Relaxed structures: Cd2Ga2O5

Hydrostatic pressure was applied to Cd2Ga2O5. The atoms and the lattice relaxed at each pressure.

Cd2Ga2O5 (P-3m1), at 2 GPa, relaxed in rev-vdW-DF2 (VASP):
{"group": "P-3m1", "cell": {"a": 3.107, "c": 12.472}, "sites": [["Cd", "2d", "1/3", "2/3", 0.8825], ["Ga", "2c", 0, 0, 0.3452], ["O", "1a", 0, 0, 0], ["O", "2d", "1/3", "2/3", 0.2369], ["O", "2d", "1/3", "2/3", 0.5993]]}

Cd2Ga2O5 (P-3m1), at 4 GPa, relaxed in rev-vdW-DF2 (VASP):
{"group": "P-3m1", "cell": {"a": 3.096, "c": 12.332}, "sites": [["Cd", "2d", "1/3", "2/3", 0.8815], ["Ga", "2c", 0, 0, 0.3479], ["O", "1a", 0, 0, 0], ["O", "2d", "1/3", "2/3", 0.2389], ["O", "2d", "1/3", "2/3", 0.5959]]}

Cd2Ga2O5 (P-3m1), at 6 GPa, relaxed in rev-vdW-DF2 (VASP):
{"group": "P-3m1", "cell": {"a": 3.086, "c": 12.22}, "sites": [["Cd", "2d", "1/3", "2/3", 0.8807], ["Ga", "2c", 0, 0, 0.3499], ["O", "1a", 0, 0, 0], ["O", "2d", "1/3", "2/3", 0.2404], ["O", "2d", "1/3", "2/3", 0.5934]]}
